Crystal record: ZrCuIn2 (P4/mmm)

ZrCuIn2 was built from ZrAgIn2 (P4/mmm) by replacing Ag by Cu.

Method
r2SCAN: meta-GGA DFT (our DFT code), gave the structure
HSE06: hybrid DFT (our DFT code), relaxed for itself
PBEsol: plane-wave DFT (our DFT code), relaxed for itself
MACE-MPA-0: machine-learned potential, relaxed for itself

Computing times, on virtual CPUs of a shared AMD EPYC server
Method | k-points | One run
r2SCAN (our DFT code) | 8×8×9 | 29 s on 1 CPU
r2SCAN (GPAW) | 8×8×9 | not given
PBEsol (our DFT code) | 8×8×9 | 20 s on 1 CPU
TM (VASP) | 8×8×9 | not given
LAK (VASP) | 8×8×9 | not given
HSE06 (our DFT code) | 7×7×7 | 36 s on 2 CPUs
MACE-MPA-0 | n/a | under 1 s on 1 CPU
One run is the wall time to compute the 4-atom cell from scratch, at fixed geometry with those k-points, plus any analysis of its bands, orbitals and charges, which differs between methods.

HSE06 tends to make a metal's bands too wide and its moments too large, so a GGA is often nearer to measurement. The density of states is a broadened average over interpolated bands, and can be 20% or more from the value at the Fermi level itself.

Properties
Property | Method and value
Formation energy (eV/atom) | r2SCAN gives −0.278, HSE06 gives −0.295, PBEsol gives −0.251, MACE-MPA-0 gives −0.206
Volume per atom (Å³) | r2SCAN gives 19.38, HSE06 gives 19.53, PBEsol gives 18.88, MACE-MPA-0 gives 19.76
Bulk modulus (GPa) | HSE06 gives 98, PBEsol gives 106, MACE-MPA-0 gives 91
Density of states at E_F (states/eV per atom) | r2SCAN gives 0.35, HSE06 gives 0.27, PBEsol gives 0.37
Shear modulus (GPa) | HSE06 gives 58, PBEsol gives 59, MACE-MPA-0 gives 52
Debye temperature from elasticity (K) | HSE06 gives 327, PBEsol gives 328, MACE-MPA-0 gives 312
Highest phonon at Γ (cm⁻¹) | r2SCAN gives 221, HSE06 gives 218, PBEsol gives 223, MACE-MPA-0 gives 190

It has no band gap in r2SCAN. It has none in HSE06 either.

Stability
At 0 K, r2SCAN finds no imaginary vibration at the zone centre, though MACE-MPA-0 finds it unstable, with imaginary vibration in a supercell of 32 atoms (down to 34i cm⁻¹).

Structure
The crystal is tetragonal (P4/mmm). Its primitive cell in extended XYZ format, in Å:
4
Lattice="4.2941 0 0 0 4.2941 0 0 0 4.2045" pbc="T T T"
Zr 0 0 0
Cu 2.147 2.147 0
In 0 2.147 2.102
In 2.147 0 2.102